Relaxed structures: Hf3WAl2C2

In Hf3WAl2C2, one C atom in 8 (next to 3 Hf and 3 W) was replaced by B, Si or P. All runs used one cell of 32 atoms, in which the atoms and the lattice relaxed.

Hf3WAl2C2 (P3m1), relaxed in PBEsol (VASP):
{"group": "P3m1", "cell": {"a": 3.174, "c": 14.033}, "sites": [["Al", "1a", 0, 0, 0.26], ["Al", "1c", "2/3", "1/3", 0.7468], ["C", "1b", "1/3", "2/3", 0.0034], ["C", "1b", "1/3", "2/3", 0.4905], ["Hf", "1a", 0, 0, 0.5804], ["Hf", "1a", 0, 0, 0.9142], ["Hf", "1c", "2/3", "1/3", 0.0942], ["W", "1c", "2/3", "1/3", 0.4105]]}

B substituting for C (next to 3 Hf and 3 W) in Hf3WAl2C2 (P3m1), 1 in 8, relaxed in PBEsol (VASP):
{"group": "P3m1", "cell": {"a": 6.354, "c": 14.079}, "sites": [["Al", "1b", "1/3", "2/3", 0.2588], ["Al", "1c", "2/3", "1/3", 0.7485], ["Al", "3d", 0.1674, 0.3348, 0.7477], ["Al", "3d", 0.334, 0.167, 0.2595], ["B", "1a", 0, 0, 0.4886], ["C", "1a", 0, 0, 0.0036], ["C", "3d", 0.0008, 0.5004, 0.4903], ["C", "3d", 0.5, 0, 0.0036], ["Hf", "1b", "1/3", "2/3", 0.5802], ["Hf", "1b", "1/3", "2/3", 0.915], ["Hf", "1c", "2/3", "1/3", 0.0937], ["Hf", "3d", 0.1666, 0.3332, 0.0942], ["Hf", "3d", 0.3332, 0.1666, 0.9146], ["Hf", "3d", 0.3365, 0.1682, 0.5816], ["W", "1c", "2/3", "1/3", 0.4103], ["W", "3d", 0.1698, 0.3395, 0.4089]]}

Si substituting for C (next to 3 Hf and 3 W) in Hf3WAl2C2 (P3m1), 1 in 8, relaxed in PBEsol (VASP):
{"group": "P3m1", "cell": {"a": 6.448, "c": 14.067}, "sites": [["Al", "1b", "1/3", "2/3", 0.2494], ["Al", "1c", "2/3", "1/3", 0.7513], ["Al", "3d", 0.1672, 0.3345, 0.7496], ["Al", "3d", 0.343, 0.1715, 0.2597], ["C", "1a", 0, 0, 0.0032], ["C", "3d", 0.0005, 0.5002, 0.0035], ["C", "3d", 0.5, 0, 0.4932], ["Hf", "1b", "1/3", "2/3", 0.5859], ["Hf", "1b", "1/3", "2/3", 0.9157], ["Hf", "1c", "2/3", "1/3", 0.0922], ["Hf", "3d", 0.1658, 0.3316, 0.0931], ["Hf", "3d", 0.333, 0.1665, 0.9151], ["Hf", "3d", 0.3449, 0.1724, 0.585], ["Si", "1a", 0, 0, 0.475], ["W", "1c", "2/3", "1/3", 0.4137], ["W", "3d", 0.1909, 0.3818, 0.4053]]}

P substituting for C (next to 3 Hf and 3 W) in Hf3WAl2C2 (P3m1), 1 in 8, relaxed in PBEsol (VASP):
{"group": "P3m1", "cell": {"a": 6.437, "c": 14.035}, "sites": [["Al", "1b", "1/3", "2/3", 0.2513], ["Al", "1c", "2/3", "1/3", 0.7501], ["Al", "3d", 0.1654, 0.3307, 0.749], ["Al", "3d", 0.3413, 0.1707, 0.2595], ["C", "1a", 0, 0, 0.0032], ["C", "3d", 0.0005, 0.5002, 0.0033], ["C", "3d", 0.5007, 0.0014, 0.4931], ["Hf", "1b", "1/3", "2/3", 0.5863], ["Hf", "1b", "1/3", "2/3", 0.9148], ["Hf", "1c", "2/3", "1/3", 0.0924], ["Hf", "3d", 0.166, 0.332, 0.0933], ["Hf", "3d", 0.333, 0.1665, 0.9148], ["Hf", "3d", 0.3442, 0.1721, 0.5847], ["P", "1a", 0, 0, 0.4774], ["W", "1c", "2/3", "1/3", 0.4135], ["W", "3d", 0.1887, 0.3774, 0.4061]]}
